Al4AsPSb2 (Pm)

Al4AsPSb2 was modelled from In2AsSb (Pmn21; itself made from InSb by substitution) by replacing 50% of the As by P in an ordered pattern, then replacing In by Al.

How was it computed?
PBE: plane-wave DFT (VASP), gave the structure
HSE06: hybrid DFT (PySCF), at the PBE geometry
PET-MAD-S 1.6: machine-learned potential, relaxed for itself

Computing times, on virtual CPUs of a shared server
Method | k-points | One run
PBE (VASP) | 6×3×4 | not given
r2SCAN (GPAW) | 6×3×4 | 4 min on 2 CPUs
HSE06 (PySCF) | 3×2×3 | not given
PET-MAD-S 1.6 | n/a | under 1 s on 1 CPU
One run is the wall time to compute the 8-atom cell from scratch, at fixed geometry with those k-points, plus any analysis of its bands, orbitals and charges, which differs between methods.

The formation energy's elemental references include orthorhombic P.

Where are the atoms?
data_Al4AsPSb2
_symmetry_space_group_name_H-M 'Pm'
_symmetry_Int_Tables_number 6
_cell_length_a 5.89
_cell_length_b 4.187
_cell_length_c 8.401
_cell_angle_alpha 90
_cell_angle_beta 90.02
_cell_angle_gamma 90
loop_
_atom_site_label
_atom_site_fract_x
_atom_site_fract_y
_atom_site_fract_z
P1 0.2498 0.5 0.8855
As1 0.7499 0 0.1104
Al1 0.9771 0 0.3588
Al2 0.4767 0.5 0.6485
Al3 0.0298 0 0.8879
Al4 0.5125 0.5 0.1049
Sb1 0.2523 0.5 0.3687
Sb2 0.7519 0 0.6353

What does the calculation predict?
Property | Method and value
Band gap (eV) | PBE gives 0.71, HSE06 gives 1.30
Formation energy (eV/atom) | PBE gives −0.324, PET-MAD-S 1.6 gives −0.426
Volume per atom (Å³) | PBE gives 25.89, PET-MAD-S 1.6 gives 25.34
Bulk modulus (GPa) | PBE gives 60, PET-MAD-S 1.6 gives 60

In PBE the gap is indirect; the valence edge is mainly Sb p.

What is known of its stability?
At 0 K, PBE finds no imaginary vibration at the zone centre.